Relaxed structures: Ti2Sn

Biaxial strain was applied to Ti2Sn in the (10-10) plane. Positive strain is tensile. The atoms and the rest of the lattice relaxed, so that the only stress is the imposed one.

Ti2Sn (P63/mmc), relaxed in N12 (VASP):
{"group": "P6_3/mmc", "cell": {"a": 4.688, "c": 5.575}, "sites": [["Sn", "2d", "1/3", "2/3", 0.75], ["Ti", "2a", 0, 0, 0], ["Ti", "2c", "1/3", "2/3", 0.25]]}

Ti2Sn (P63/mmc), relaxed in LDA (Quantum ESPRESSO):
{"group": "P6_3/mmc", "cell": {"a": 4.649, "c": 5.504}, "sites": [["Sn", "2d", "1/3", "2/3", 0.75], ["Ti", "2a", 0, 0, 0], ["Ti", "2c", "1/3", "2/3", 0.25]]}

Ti2Sn (P63/mmc), relaxed in r2SCAN+SOC (our DFT code):
{"group": "P6_3/mmc", "cell": {"a": 4.729, "c": 5.62}, "sites": [["Sn", "2d", "1/3", "2/3", 0.75], ["Ti", "2a", 0, 0, 0], ["Ti", "2c", "1/3", "2/3", 0.25]]}

Ti2Sn (P63/mmc), -2.4% biaxial strain in the (10-10) plane, relaxed in r2SCAN (our DFT code):
{"group": "Cmcm", "cell": {"a": 4.616, "b": 8.33, "c": 5.486}, "sites": [["Sn", "4c", 0, 0.3338, 0.25], ["Ti", "4a", 0, 0, 0], ["Ti", "4c", 0, 0.3372, 0.75]]}

Ti2Sn (P63/mmc), -2.4% biaxial strain in the (10-10) plane, relaxed in PBEsol (our DFT code):
{"group": "Cmcm", "cell": {"a": 4.58, "b": 8.274, "c": 5.435}, "sites": [["Sn", "4c", 0, 0.3334, 0.25], ["Ti", "4a", 0, 0, 0], ["Ti", "4c", 0, 0.3381, 0.75]]}

Ti2Sn (P63/mmc), -2.4% biaxial strain in the (10-10) plane, relaxed in N12 (VASP):
{"group": "Cmcm", "cell": {"a": 4.575, "b": 8.238, "c": 5.441}, "sites": [["Sn", "4c", 0, 0.3331, 0.25], ["Ti", "4a", 0, 0, 0], ["Ti", "4c", 0, 0.3371, 0.75]]}

Ti2Sn (P63/mmc), -2.4% biaxial strain in the (10-10) plane, relaxed in r2SCAN+SOC (our DFT code):
{"group": "Cmcm", "cell": {"a": 4.615, "b": 8.327, "c": 5.485}, "sites": [["Sn", "4c", 0, 0.3339, 0.25], ["Ti", "4a", 0, 0, 0], ["Ti", "4c", 0, 0.3372, 0.75]]}

Ti2Sn (P63/mmc), -2.4% biaxial strain in the (10-10) plane, relaxed in HSE06 (our DFT code):
{"group": "Cmcm", "cell": {"a": 4.597, "b": 8.285, "c": 5.462}, "sites": [["Sn", "4c", 0, 0.3339, 0.25], ["Ti", "4a", 0, 0, 0], ["Ti", "4c", 0, 0.3368, 0.75]]}

Ti2Sn (P63/mmc), -2.4% biaxial strain in the (10-10) plane, relaxed in LDA (CP2K):
{"group": "Cmcm", "cell": {"a": 4.542, "b": 8.218, "c": 5.364}, "sites": [["Sn", "4c", 0, 0.3334, 0.25], ["Ti", "4a", 0, 0, 0], ["Ti", "4c", 0, 0.3383, 0.75]]}

Ti2Sn (P63/mmc), -1.2% biaxial strain in the (10-10) plane, relaxed in r2SCAN (our DFT code):
{"group": "Cmcm", "cell": {"a": 4.673, "b": 8.259, "c": 5.554}, "sites": [["Sn", "4c", 0, 0.3336, 0.25], ["Ti", "4a", 0, 0, 0], ["Ti", "4c", 0, 0.3353, 0.75]]}

Ti2Sn (P63/mmc), -1.2% biaxial strain in the (10-10) plane, relaxed in PBEsol (our DFT code):
{"group": "Cmcm", "cell": {"a": 4.636, "b": 8.198, "c": 5.502}, "sites": [["Sn", "4c", 0, 0.3334, 0.25], ["Ti", "4a", 0, 0, 0], ["Ti", "4c", 0, 0.3357, 0.75]]}

Ti2Sn (P63/mmc), -1.2% biaxial strain in the (10-10) plane, relaxed in N12 (VASP):
{"group": "Cmcm", "cell": {"a": 4.631, "b": 8.176, "c": 5.508}, "sites": [["Sn", "4c", 0, 0.3332, 0.25], ["Ti", "4a", 0, 0, 0], ["Ti", "4c", 0, 0.3353, 0.75]]}

Ti2Sn (P63/mmc), -1.2% biaxial strain in the (10-10) plane, relaxed in r2SCAN+SOC (our DFT code):
{"group": "Cmcm", "cell": {"a": 4.672, "b": 8.257, "c": 5.552}, "sites": [["Sn", "4c", 0, 0.3336, 0.25], ["Ti", "4a", 0, 0, 0], ["Ti", "4c", 0, 0.3353, 0.75]]}

Ti2Sn (P63/mmc), -1.2% biaxial strain in the (10-10) plane, relaxed in HSE06 (our DFT code):
{"group": "Cmcm", "cell": {"a": 4.654, "b": 8.22, "c": 5.529}, "sites": [["Sn", "4c", 0, 0.3336, 0.25], ["Ti", "4a", 0, 0, 0], ["Ti", "4c", 0, 0.3351, 0.75]]}

Ti2Sn (P63/mmc), -1.2% biaxial strain in the (10-10) plane, relaxed in LDA (CP2K):
{"group": "Cmcm", "cell": {"a": 4.598, "b": 8.137, "c": 5.429}, "sites": [["Sn", "4c", 0, 0.3333, 0.25], ["Ti", "4a", 0, 0, 0], ["Ti", "4c", 0, 0.3359, 0.75]]}

Ti2Sn (P63/mmc), +1.2% biaxial strain in the (10-10) plane, relaxed in r2SCAN (our DFT code):
{"group": "Cmcm", "cell": {"a": 4.786, "b": 8.128, "c": 5.689}, "sites": [["Sn", "4c", 0, 0.3331, 0.25], ["Ti", "4a", 0, 0, 0], ["Ti", "4c", 0, 0.3312, 0.75]]}

Ti2Sn (P63/mmc), +1.2% biaxial strain in the (10-10) plane, relaxed in PBEsol (our DFT code):
{"group": "Cmcm", "cell": {"a": 4.749, "b": 8.06, "c": 5.635}, "sites": [["Sn", "4c", 0, 0.3333, 0.25], ["Ti", "4a", 0, 0, 0], ["Ti", "4c", 0, 0.3308, 0.75]]}

Ti2Sn (P63/mmc), +1.2% biaxial strain in the (10-10) plane, relaxed in N12 (VASP):
{"group": "Cmcm", "cell": {"a": 4.744, "b": 8.068, "c": 5.642}, "sites": [["Sn", "4c", 0, 0.3331, 0.25], ["Ti", "4a", 0, 0, 0], ["Ti", "4c", 0, 0.332, 0.75]]}

Ti2Sn (P63/mmc), +1.2% biaxial strain in the (10-10) plane, relaxed in r2SCAN+SOC (our DFT code):
{"group": "Cmcm", "cell": {"a": 4.785, "b": 8.127, "c": 5.687}, "sites": [["Sn", "4c", 0, 0.3331, 0.25], ["Ti", "4a", 0, 0, 0], ["Ti", "4c", 0, 0.3313, 0.75]]}

Ti2Sn (P63/mmc), +1.2% biaxial strain in the (10-10) plane, relaxed in HSE06 (our DFT code):
{"group": "Cmcm", "cell": {"a": 4.767, "b": 8.098, "c": 5.664}, "sites": [["Sn", "4c", 0, 0.333, 0.25], ["Ti", "4a", 0, 0, 0], ["Ti", "4c", 0, 0.3316, 0.75]]}

Ti2Sn (P63/mmc), +1.2% biaxial strain in the (10-10) plane, relaxed in LDA (CP2K):
{"group": "Cmcm", "cell": {"a": 4.71, "b": 7.987, "c": 5.561}, "sites": [["Sn", "4c", 0, 0.3334, 0.25], ["Ti", "4a", 0, 0, 0], ["Ti", "4c", 0, 0.3305, 0.75]]}

Ti2Sn (P63/mmc), +2.4% biaxial strain in the (10-10) plane, relaxed in r2SCAN (our DFT code):
{"group": "Cmcm", "cell": {"a": 4.843, "b": 8.065, "c": 5.756}, "sites": [["Sn", "4c", 0, 0.3329, 0.25], ["Ti", "4a", 0, 0, 0], ["Ti", "4c", 0, 0.329, 0.75]]}

Ti2Sn (P63/mmc), +2.4% biaxial strain in the (10-10) plane, relaxed in PBEsol (our DFT code):
{"group": "Cmcm", "cell": {"a": 4.805, "b": 7.994, "c": 5.702}, "sites": [["Sn", "4c", 0, 0.3333, 0.25], ["Ti", "4a", 0, 0, 0], ["Ti", "4c", 0, 0.3282, 0.75]]}

Ti2Sn (P63/mmc), +2.4% biaxial strain in the (10-10) plane, relaxed in N12 (VASP):
{"group": "Cmcm", "cell": {"a": 4.8, "b": 8.016, "c": 5.708}, "sites": [["Sn", "4c", 0, 0.3333, 0.25], ["Ti", "4a", 0, 0, 0], ["Ti", "4c", 0, 0.3298, 0.75]]}

Ti2Sn (P63/mmc), +2.4% biaxial strain in the (10-10) plane, relaxed in LDA (Quantum ESPRESSO):
{"group": "Cmcm", "cell": {"a": 4.76, "b": 7.911, "c": 5.636}, "sites": [["Sn", "4c", 0, 0.3336, 0.25], ["Ti", "4a", 0, 0, 0], ["Ti", "4c", 0, 0.3275, 0.75]]}

Ti2Sn (P63/mmc), +2.4% biaxial strain in the (10-10) plane, relaxed in r2SCAN+SOC (our DFT code):
{"group": "Cmcm", "cell": {"a": 4.842, "b": 8.065, "c": 5.755}, "sites": [["Sn", "4c", 0, 0.3329, 0.25], ["Ti", "4a", 0, 0, 0], ["Ti", "4c", 0, 0.3291, 0.75]]}

Ti2Sn (P63/mmc), +2.4% biaxial strain in the (10-10) plane, relaxed in HSE06 (our DFT code):
{"group": "Cmcm", "cell": {"a": 4.823, "b": 8.038, "c": 5.731}, "sites": [["Sn", "4c", 0, 0.3327, 0.25], ["Ti", "4a", 0, 0, 0], ["Ti", "4c", 0, 0.3296, 0.75]]}

Ti2Sn (P63/mmc), +2.4% biaxial strain in the (10-10) plane, other dimensions held, relaxed in r2SCAN (our DFT code):
{"group": "Cmcm", "cell": {"a": 4.843, "b": 8.192, "c": 5.756}, "sites": [["Sn", "4c", 0, 0.333, 0.25], ["Ti", "4a", 0, 0, 0], ["Ti", "4c", 0, 0.3308, 0.75]]}

Ti2Sn (P63/mmc), +2.4% biaxial strain in the (10-10) plane, other dimensions held, relaxed in PBEsol (our DFT code):
{"group": "Cmcm", "cell": {"a": 4.805, "b": 8.127, "c": 5.702}, "sites": [["Sn", "4c", 0, 0.3333, 0.25], ["Ti", "4a", 0, 0, 0], ["Ti", "4c", 0, 0.3303, 0.75]]}

Ti2Sn (P63/mmc), +2.4% biaxial strain in the (10-10) plane, other dimensions held, relaxed in N12 (VASP):
{"group": "Cmcm", "cell": {"a": 4.8, "b": 8.119, "c": 5.708}, "sites": [["Sn", "4c", 0, 0.3332, 0.25], ["Ti", "4a", 0, 0, 0], ["Ti", "4c", 0, 0.3313, 0.75]]}

Ti2Sn (P63/mmc), +2.4% biaxial strain in the (10-10) plane, other dimensions held, relaxed in r2SCAN+SOC (our DFT code):
{"group": "Cmcm", "cell": {"a": 4.842, "b": 8.19, "c": 5.755}, "sites": [["Sn", "4c", 0, 0.333, 0.25], ["Ti", "4a", 0, 0, 0], ["Ti", "4c", 0, 0.3309, 0.75]]}

Ti2Sn (P63/mmc), +2.4% biaxial strain in the (10-10) plane, other dimensions held, relaxed in HSE06 (our DFT code):
{"group": "Cmcm", "cell": {"a": 4.823, "b": 8.158, "c": 5.731}, "sites": [["Sn", "4c", 0, 0.3328, 0.25], ["Ti", "4a", 0, 0, 0], ["Ti", "4c", 0, 0.3311, 0.75]]}

Ti2Sn (P63/mmc), +2.4% biaxial strain in the (10-10) plane, other dimensions held, relaxed in LDA (CP2K):
{"group": "Cmcm", "cell": {"a": 4.765, "b": 8.06, "c": 5.627}, "sites": [["Sn", "4c", 0, 0.3334, 0.25], ["Ti", "4a", 0, 0, 0], ["Ti", "4c", 0, 0.3301, 0.75]]}
